Cubic LuAgCuAl from first principles

This crystal was derived from ScAgCuAl (F-43m) by replacing Sc by Lu.

Structure relaxed by r2SCAN in the program VASP. Relaxed separately: the hybrid HSE06 (VASP), PBEsol (VASP) and the machine-learned potential PET-OMat-S.

Computing times, on virtual CPUs of a shared Intel Xeon server
Method | k-points | One run
r2SCAN (VASP) | 10×10×10 | 4.2 min on 1 CPU
PBEsol (VASP) | 10×10×10 | 43 s on 1 CPU
MS1 (VASP) | 10×10×10 | 2.3 min on 2 CPUs
SCAN (VASP) | 10×10×10 | 2.6 min on 2 CPUs
HSE06 (VASP) | 8×8×8 | 9.4 min on 16 CPUs
PET-OMat-S | n/a | under 1 s on 1 CPU
One run is the wall time to compute the 4-atom cell from scratch, at fixed geometry with those k-points, plus any analysis of its bands, orbitals and charges, which differs between methods. HSE06 (VASP) takes its exact exchange from every second k-point along each axis.

The Fermi velocity is from interpolated bands, which at times puts it 10 to 20% too low. HSE06 tends to make a metal's bands too wide and its moments too large, so a GGA is often nearer to measurement. The density of states is a broadened average over interpolated bands, and can be 20% or more from the value at the Fermi level itself.

Property | Method and value
Formation energy (eV/atom) | r2SCAN gives −0.319, HSE06 gives −0.329, PBEsol gives −0.320, PET-OMat-S gives −0.318
Volume per atom (Å³) | r2SCAN gives 17.36, HSE06 gives 17.81, PBEsol gives 17.04, PET-OMat-S gives 17.59
Bulk modulus (GPa) | r2SCAN gives 105, PBEsol gives 105, PET-OMat-S gives 93
Density of states at E_F (states/eV per atom) | r2SCAN gives 0.34, HSE06 gives 0.27, PBEsol gives 0.37
Shear modulus (GPa) | r2SCAN gives 25, PBEsol gives 26, PET-OMat-S gives 24
Debye temperature from elasticity (K) | r2SCAN gives 219, PBEsol gives 223, PET-OMat-S gives 212
Highest phonon at Γ (cm⁻¹) | PBEsol gives 211, PET-OMat-S gives 196
Mean Fermi velocity (10⁵ m/s) | r2SCAN gives 7.1, HSE06 gives 8.7, PBEsol gives 6.7

It has no band gap in r2SCAN. It has none in HSE06 either.

At 0 K, PBEsol finds no imaginary vibration at the zone centre.

{"space_group": "F-43m (No. 216)", "abc_angstrom": [6.525, 6.525, 6.525], "angles": [90, 90, 90], "sites": [["Al", "4b", 0, 0, 0.5], ["Lu", "4a", 0, 0, 0], ["Cu", "4c", 0.25, 0.25, 0.25], ["Ag", "4d", 0.25, 0.25, 0.75]]}